Relaxed structures: CoNiIn2

Biaxial strain was applied to CoNiIn2 in the (001) plane. Positive strain is tensile. The atoms and the rest of the lattice relaxed, so that the only stress is the imposed one.

CoNiIn2 (P4/mmm), -0.8% biaxial strain in the (001) plane, spin-polarized, relaxed in PBEsol:
{"group": "P4/mmm", "cell": {"a": 3.084, "c": 6.187}, "sites": [["Co", "1c", 0.5, 0.5, 0], ["In", "2g", 0, 0, 0.2482], ["Ni", "1d", 0.5, 0.5, 0.5]]}

CoNiIn2 (P4/mmm), -1.6% biaxial strain in the (001) plane, spin-polarized, relaxed in PBEsol:
{"group": "P4/mmm", "cell": {"a": 3.059, "c": 6.275}, "sites": [["Co", "1c", 0.5, 0.5, 0], ["In", "2g", 0, 0, 0.248], ["Ni", "1d", 0.5, 0.5, 0.5]]}

CoNiIn2 (P4/mmm), -2.4% biaxial strain in the (001) plane, spin-polarized, relaxed in PBEsol:
{"group": "P4/mmm", "cell": {"a": 3.034, "c": 6.362}, "sites": [["Co", "1c", 0.5, 0.5, 0], ["In", "2g", 0, 0, 0.2478], ["Ni", "1d", 0.5, 0.5, 0.5]]}

CoNiIn2 (P4/mmm), -2.4% biaxial strain in the (001) plane, other dimensions held, spin-polarized, relaxed in PBEsol:
{"group": "P4/mmm", "cell": {"a": 3.034, "c": 6.113}, "sites": [["Co", "1c", 0.5, 0.5, 0], ["In", "2g", 0, 0, 0.2486], ["Ni", "1d", 0.5, 0.5, 0.5]]}
